BaSr2Ca3As6 (R32)

BaSr2Ca3As6 was built from BaCaAs2 (P-6m2) by replacing 66.7% of the Ba by Sr in an ordered pattern.

HSE06: hybrid DFT (our DFT code), gave the structure
r2SCAN: meta-GGA DFT (our DFT code), relaxed for itself
PET-MAD-S 1.6+D3(BJ): machine-learned potential, relaxed for itself
SCAN: meta-GGA DFT (VASP), relaxed for itself

Computing times, on virtual CPUs of a shared AMD EPYC server
Method | k-points | One run
HSE06 (our DFT code) | 4×4×4 | 99 s on 4 CPUs
r2SCAN (our DFT code) | 4×4×4 | 67 s on 1 CPU
SCAN (VASP) | 4×4×4 | not given
PET-MAD-S 1.6+D3(BJ) | n/a | under 1 s on 1 CPU
One run is the wall time to compute the 12-atom cell from scratch, at fixed geometry with those k-points, plus any analysis of its bands, orbitals and charges, which differs between methods.

{"space_group": "R32 (No. 155, hexagonal axes)", "abc_angstrom": [8.18, 8.18, 18.466], "angles": [90, 90, 120], "sites": [["Ca", "9d", 0, 0.3347, 0], ["As", "18f", 0.3321, 0.3279, 0.0689], ["Sr", "6c", 0, 0, 0.1667], ["Ba", "3b", 0, 0, 0.5]]}

Ba has 6 As at 3.30 Å; Sr has 6 As at 3.25 to 3.26 Å; Ca has 6 As at 2.98 to 3.03 Å.

Band gap (eV): HSE06 gives 0.46, r2SCAN gives 0.15, SCAN gives 0.11
Formation energy (eV/atom): HSE06 gives −1.211, r2SCAN gives −1.294, PET-MAD-S 1.6+D3(BJ) gives −1.311, SCAN gives −1.248
Volume per atom (Å³): HSE06 gives 29.73, r2SCAN gives 29.74, PET-MAD-S 1.6+D3(BJ) gives 29.06, SCAN gives 29.61
Bulk modulus (GPa): PET-MAD-S 1.6+D3(BJ) gives 44
Shear modulus (GPa): PET-MAD-S 1.6+D3(BJ) gives 26
Debye temperature from elasticity (K): PET-MAD-S 1.6+D3(BJ) gives 268

At 0 K, HSE06 finds no imaginary vibration at the zone centre. Its HSE06 energy of mixing from BaCaAs2 and SrCaAs2 in the P-6m2 structure is +6 meV/atom.